Relaxed structures: NaCl

In NaCl, every Cl atom was replaced by Br or I. Each began in the structure of NaCl, and the atoms and the lattice relaxed within its symmetry.

NaCl (Fm-3m), relaxed in MS2 (GPAW):
{"group": "Fm-3m", "cell": {"a": 5.585}, "sites": [["Cl", "4b", 0, 0, 0.5], ["Na", "4a", 0, 0, 0]]}

NaBr (Fm-3m), relaxed in MS2 (GPAW):
{"group": "Fm-3m", "cell": {"a": 5.939}, "sites": [["Br", "4b", 0, 0, 0.5], ["Na", "4a", 0, 0, 0]]}

NaBr (Fm-3m), held on the lattice of NaCl, relaxed in PBEsol (VASP):
{"group": "Fm-3m", "cell": {"a": 5.594}, "sites": [["Br", "4b", 0, 0, 0.5], ["Na", "4a", 0, 0, 0]]}

NaBr (Fm-3m), held on the lattice of NaCl, relaxed in MS2 (GPAW):
{"group": "Fm-3m", "cell": {"a": 5.585}, "sites": [["Br", "4b", 0, 0, 0.5], ["Na", "4a", 0, 0, 0]]}
